Relaxed structures: MnCr2WO8

In MnCr2WO8, a fraction x of the Cr atoms was replaced by V. Every composition used one cell of 24 atoms with 4 of these sites, and the atoms and the lattice relaxed.

MnCr2WO8 (Cmmm), spin-polarized, relaxed in r2SCAN (VASP):
{"group": "Cmmm", "cell": {"a": 6.367, "b": 6.468, "c": 5.918}, "sites": [["Cr", "4l", 0, 0.5, 0.2428], ["Mn", "2a", 0, 0, 0], ["O", "4g", 0.2003, 0.5, 0], ["O", "4h", 0.199, 0.5, 0.5], ["O", "8n", 0, 0.1934, 0.2527], ["W", "2d", 0, 0, 0.5]]}

MnCr2WO8 (Cmmm), spin-polarized, relaxed in PBEsol (VASP):
{"group": "Cmmm", "cell": {"a": 6.363, "b": 6.427, "c": 5.846}, "sites": [["Cr", "4l", 0, 0.5, 0.2423], ["Mn", "2a", 0, 0, 0], ["O", "4g", 0.196, 0.5, 0], ["O", "4h", 0.1967, 0.5, 0.5], ["O", "8n", 0, 0.1978, 0.2518], ["W", "2d", 0, 0, 0.5]]}

Mn2VCr3W2O16 (Imm2), spin-polarized, not the ground state, relaxed in PBEsol (VASP):
{"group": "Imm2", "cell": {"a": 6.392, "b": 6.448, "c": 11.668}, "sites": [["Cr", "2b", 0, 0.5, 0.1213], ["Cr", "2b", 0, 0.5, 0.6229], ["Cr", "2b", 0, 0.5, 0.8793], ["Mn", "2a", 0, 0, 0.4998], ["Mn", "2a", 0, 0, 0.9989], ["O", "4c", 0.1938, 0.5, 0.4971], ["O", "4c", 0.1961, 0.5, 0.2521], ["O", "4c", 0.1969, 0.5, 0.0003], ["O", "4c", 0.1982, 0.5, 0.7502], ["O", "4d", 0, 0.1979, 0.6265], ["O", "4d", 0, 0.1985, 0.8736], ["O", "4d", 0, 0.1987, 0.3736], ["O", "4d", 0, 0.199, 0.1255], ["V", "2b", 0, 0.5, 0.382], ["W", "2a", 0, 0, 0.2475], ["W", "2a", 0, 0, 0.7503]]}

MnVCrWO8 (Cmm2), spin-polarized, relaxed in r2SCAN (VASP):
{"group": "Cmm2", "cell": {"a": 6.39, "b": 6.48, "c": 6.017}, "sites": [["Cr", "2b", 0, 0.5, 0.253], ["Mn", "2a", 0, 0, 0.9915], ["O", "4d", 0.1923, 0.5, 0.9952], ["O", "4d", 0.1988, 0.5, 0.5068], ["O", "4e", 0, 0.1987, 0.2645], ["O", "4e", 0, 0.2046, 0.7321], ["V", "2b", 0, 0.5, 0.7668], ["W", "2a", 0, 0, 0.4917]]}

MnVCrWO8 (Cmm2), spin-polarized, relaxed in PBEsol (VASP):
{"group": "Cmm2", "cell": {"a": 6.405, "b": 6.457, "c": 5.919}, "sites": [["Cr", "2b", 0, 0.5, 0.2496], ["Mn", "2a", 0, 0, 0.9957], ["O", "4d", 0.1916, 0.5, 0.9961], ["O", "4d", 0.1975, 0.5, 0.5036], ["O", "4e", 0, 0.2001, 0.2589], ["O", "4e", 0, 0.2021, 0.7386], ["V", "2b", 0, 0.5, 0.7658], ["W", "2a", 0, 0, 0.4947]]}

MnV2WO8 (Cmmm), spin-polarized, relaxed in r2SCAN (VASP):
{"group": "Cmmm", "cell": {"a": 6.428, "b": 6.44, "c": 6.072}, "sites": [["Mn", "2a", 0, 0, 0], ["O", "4g", 0.189, 0.5, 0], ["O", "4h", 0.201, 0.5, 0.5], ["O", "8n", 0, 0.2041, 0.2681], ["V", "4l", 0, 0.5, 0.2418], ["W", "2d", 0, 0, 0.5]]}

MnV2WO8 (Cmmm), spin-polarized, relaxed in PBEsol (VASP):
{"group": "Cmmm", "cell": {"a": 6.468, "b": 6.51, "c": 5.757}, "sites": [["Mn", "2a", 0, 0, 0], ["O", "4g", 0.2002, 0.5, 0], ["O", "4h", 0.198, 0.5, 0.5], ["O", "8n", 0, 0.2022, 0.2545], ["V", "4l", 0, 0.5, 0.2344], ["W", "2d", 0, 0, 0.5]]}
